Monoclinic InSb2GaAlAs5 from first principles

InSb2GaAlAs5 was derived from In3GaAlAs5 (Cm; itself made from InAs by substitution) by replacing 66.7% of the In by Sb in an ordered pattern.

We optimised the atoms and lattice with plane-wave PBEsol, keeping the symmetry. For comparison we relaxed it with the machine-learned potential MACE-MPA-0, r2SCAN and the hybrid HSE06.

Computing times, on virtual CPUs of a shared AMD EPYC server
Method | k-points | One run
PBEsol | 6×5×6 | 1.9 min on 1 CPU
r2SCAN | 6×5×6 | 96 s on 1 CPU
HSE06 | 4×4×4 | 2.1 min on 4 CPUs
MACE-MPA-0 | n/a | under 1 s on 1 CPU
One run is the wall time to compute the 10-atom cell from scratch, at fixed geometry with those k-points, plus any analysis of its bands, orbitals and charges, which differs between methods. Semilocal runs correct the energies, forces and stresses of HSE06 for a coarse k-mesh, and a single run's time leaves them out.

The cell's proportions changed by 28% as it relaxed. A machine-learned potential finds that this structure, once disturbed, distorts and gains at least 33 meV per atom. Spin-orbit coupling is left out of the properties listed below, though the crystal holds Sb.

Method | Band gap (eV) | Formation energy (eV/atom) | Volume per atom (Å³)
PBEsol | 0.00 | 0.005 | 26.56
MACE-MPA-0 | n/a | −0.057 | 28.36
r2SCAN | 0.22 | −0.106 | 27.44
HSE06 | n/a | −0.096 | 27.44

It has no band gap in PBEsol.

At 0 K, PBEsol finds it unstable against strain.

The crystal is monoclinic (Cm). Its primitive cell in extended XYZ format, in Å:
10
Lattice="0 4.1117 0 -2.3967 0 5.9096 9.0797 -2.0558 4.5643" pbc="T T T"
Al 2.39 2.056 5.106
Ga 7.24 0 8.999
As -2.333 0 5.794
As 0.493 2.056 3.508
As 1.788 0 6.307
As 4.584 2.056 3.913
As 5.89 0 6.987
Sb 1.576 0 2.101
Sb 3.288 0 8.469
In 6.702 2.056 5.618

Al has 4 As at 2.46 to 2.50 Å; In has 4 As at 2.60 to 2.72 Å; Ga has 4 As at 2.42 to 2.51 Å.